Relaxed structures: Cs3MnI5

One point defect at a time was put into Cs3MnI5: Mn vacancy; I vacancy (next to 1 Mn); Cs interstitial. The perfect cell has 36 atoms. Its lattice was held, and the atoms relaxed.

A neutral I vacancy (next to 1 Mn) in Cs3MnI5 (I4/mcm), 36-atom cell, spin-polarized, relaxed in r2SCAN:
35
Lattice="-10.2904 0 0 0 -10.2904 0 0 0 16.6271" pbc="T T T"
Cs -6.755 -8.687 0.024
Cs -8.67 -3.525 0.04
Cs -3.542 -1.61 0.024
Cs -1.55 -6.695 0.074
I -3.654 -8.799 2.537
I -8.543 -6.536 2.599
I -1.391 -3.397 2.599
I -6.751 -1.606 2.718
Mn -0.281 -5.426 3.899
Cs -0.037 -10.055 4.052
Cs -4.909 -5.182 4.052
Mn -5.158 -0.013 4.186
I -6.65 -8.759 5.804
I -3.613 -1.505 5.804
I -1.483 -6.628 5.914
I -5.246 -5.144 8.223
Cs -6.769 -1.624 8.246
I -10.289 -0.101 8.223
Cs -3.557 -8.702 8.319
Cs -8.719 -6.838 8.333
Cs -1.693 -3.574 8.333
I -8.792 -3.647 10.798
I -6.679 -8.799 10.855
I -1.541 -6.686 10.868
I -3.653 -1.534 10.855
Cs -5.158 -5.15 12.501
Mn -0.001 -5.147 12.464
Mn -5.147 -0.002 12.493
Cs -0.005 -0.013 12.501
I -3.625 -8.771 14.105
I -8.749 -6.646 14.077
I -1.501 -3.604 14.077
I -6.678 -1.533 14.091
I -10.287 -10.243 16.597
I -5.097 -5.142 16.597

A neutral I vacancy (next to 1 Mn) in Cs3MnI5 (I4/mcm), 36-atom cell, spin-polarized, relaxed in PBEsol:
35
Lattice="-10.0824 0 0 0 -10.0824 0 0 0 16.1513" pbc="T T T"
Cs -6.602 -8.555 0.018
Cs -1.529 -6.571 0.001
Cs -8.504 -3.463 0.015
Cs -3.513 -1.561 0.018
I -3.544 -8.585 2.475
I -8.371 -6.428 2.507
I -1.387 -3.33 2.507
I -6.625 -1.583 2.644
Mn -0.351 -5.392 3.665
Cs -0.037 -9.827 3.943
Cs -4.786 -5.078 3.943
Mn -5.041 0 4.063
I -6.522 -8.552 5.637
I -3.511 -1.481 5.637
I -1.415 -6.456 5.764
I -5.14 -5.033 7.964
Cs -6.592 -1.551 8.034
I -10.074 -0.099 7.964
Cs -3.494 -8.535 8.076
Cs -8.533 -6.71 8.158
Cs -1.669 -3.492 8.158
I -8.605 -3.564 10.476
I -6.54 -8.601 10.556
I -1.524 -6.565 10.56
I -3.56 -1.498 10.556
Mn 0 -5.041 12.111
Cs -5.053 -5.048 12.153
Mn -5.042 0 12.152
Cs -0.006 -0.012 12.153
I -3.545 -8.586 13.728
I -8.557 -6.523 13.681
I -1.482 -3.516 13.681
I -6.563 -1.522 13.684
I -0.008 -10.054 16.14
I -5.013 -5.049 16.14

A neutral I vacancy (next to 1 Mn) in Cs3MnI5 (I4/mcm), 36-atom cell, spin-polarized, relaxed in r2SCAN+rVV10:
35
Lattice="-10.0439 0 0 0 -10.0439 0 0 0 16.4543" pbc="T T T"
Cs -6.558 -8.526 0.029
Cs -8.498 -3.476 0.025
Cs -3.504 -1.536 0.029
Cs -1.475 -6.497 0.06
I -3.519 -8.541 2.492
I -8.349 -6.422 2.577
I -1.4 -3.327 2.577
I -6.616 -1.594 2.689
Mn -0.171 -5.193 4.019
Mn -5.018 -10.04 4.134
Cs -0.015 -9.887 4.059
Cs -4.865 -5.037 4.059
I -6.511 -8.499 5.734
I -3.477 -1.489 5.734
I -1.536 -6.558 5.812
Cs -6.611 -1.589 8.084
Cs -8.542 -6.573 8.203
I -5.074 -5.027 8.163
Cs -1.552 -3.52 8.203
I -0.005 -0.052 8.163
Cs -3.52 -8.542 8.263
I -6.577 -8.572 10.716
I -1.521 -6.543 10.739
I -8.526 -3.504 10.712
I -3.55 -1.555 10.716
Mn -10.038 -5.016 12.338
Cs -5.029 -5.033 12.346
Mn -5.028 -0.006 12.339
Cs -0.011 -0.007 12.346
I -3.506 -8.528 13.945
I -8.509 -6.53 13.939
I -1.508 -3.487 13.939
I -6.547 -1.525 13.948
I -0.004 -10.007 16.439
I -4.985 -5.026 16.439

A neutral Cs interstitial in Cs3MnI5 (I4/mcm), 36-atom cell, spin-polarized, relaxed in r2SCAN:
37
Lattice="-10.2904 0 0 0 -10.2904 0 0 0 16.6271" pbc="T T T"
I -5.156 -5.187 0.072
Cs -8.639 -3.711 0.088
Cs -3.408 -1.543 0.246
I -10.214 -0.031 0.168
I -6.715 -1.461 2.433
I -3.684 -8.656 2.548
I -8.793 -6.761 2.486
I -1.508 -3.684 2.549
Cs -0.037 -10.255 4.103
Mn -5.285 -10.186 4.078
Mn -10.258 -5.214 4.127
Cs -5.181 -5.11 4.103
I -6.832 -8.721 5.719
I -8.728 -3.614 5.658
I -3.756 -1.437 5.656
I -1.534 -6.644 5.773
I -0.104 -10.143 8.038
Cs -1.615 -3.338 7.96
Cs -3.783 -8.57 8.117
I -5.259 -5.086 8.135
Cs -6.84 -1.59 8.211
Cs -8.735 -6.634 8.266
I -1.944 -5.918 10.554
I -3.691 -1.491 10.605
I -8.707 -3.687 10.835
I -6.99 -9.03 10.917
Cs -1.085 -9.195 11.44
Cs -5.302 -5.231 12.411
Mn -0.147 -5.071 12.434
Mn -5.143 -0.077 12.396
Cs -9.255 -1.004 13.394
I -9.104 -6.921 13.912
I -3.763 -8.635 13.998
I -1.556 -3.613 14.225
I -5.983 -1.877 14.277
Cs -6.704 -8.662 16.568
Cs -1.661 -6.766 16.619
